Trigonal RuPdNiSi6 from first principles

This crystal was derived from RuCoNiSi6 (P3m1; itself made from NiSi2 by substitution) by replacing Co by Pd.

How was it computed?
Quantum ESPRESSO relaxed the cell in LDA, with GBRV 1.5 ultrasoft LDA pseudopotentials, cutoffs of 45 Ry for the orbitals and 360 Ry for the density, and Gaussian smearing of 0.1 eV. A copy was also relaxed with the machine-learned potential PET-OMat-S and r2SCAN+rVV10 (VASP).

Computing times, on virtual CPUs of a shared server
Method | k-points | One run
LDA (Quantum ESPRESSO) | 9×9×3 | 2.1 min on 4 CPUs
r2SCAN+rVV10 (VASP) | 9×9×3 | not given
PET-OMat-S | n/a | under 1 s on 1 CPU
One run is the wall time to compute the 9-atom cell from scratch, at fixed geometry with those k-points, plus any analysis of its bands, orbitals and charges, which differs between methods.

The density of states is a broadened average over interpolated bands, and can be 20% or more from the value at the Fermi level itself. The properties listed below are for a state with no moment on Ni.

Where are the atoms?
data_RuPdNiSi6
_symmetry_space_group_name_H-M 'P3m1'
_symmetry_Int_Tables_number 156
_cell_length_a 3.91
_cell_length_b 3.91
_cell_length_c 9.689
_cell_angle_alpha 90
_cell_angle_beta 90
_cell_angle_gamma 120
loop_
_atom_site_label
_atom_site_fract_x
_atom_site_fract_y
_atom_site_fract_z
Si1 0.6667 0.3333 0.905
Si2 0 0 0.7369
Si3 0.3333 0.6667 0.5863
Si4 0.6667 0.3333 0.4255
Si5 0 0 0.2546
Si6 0.3333 0.6667 0.0925
Pd1 0 0 0.9916
Ni1 0.6667 0.3333 0.6685
Ru1 0.3333 0.6667 0.3392

What is known of its stability?
At 0 K, PET-OMat-S finds no imaginary vibration in a supercell of 36 atoms.

What does the calculation predict?
Formation energy (eV/atom): LDA gives −0.377, PET-OMat-S gives −0.298, r2SCAN+rVV10 gives −0.281
Volume per atom (Å³): LDA gives 14.25, PET-OMat-S gives 14.91, r2SCAN+rVV10 gives 14.53
Bulk modulus (GPa): PET-OMat-S gives 142
Density of states at E_F (states/eV per atom): LDA gives 0.25, r2SCAN+rVV10 gives 0.23

It has no band gap in LDA.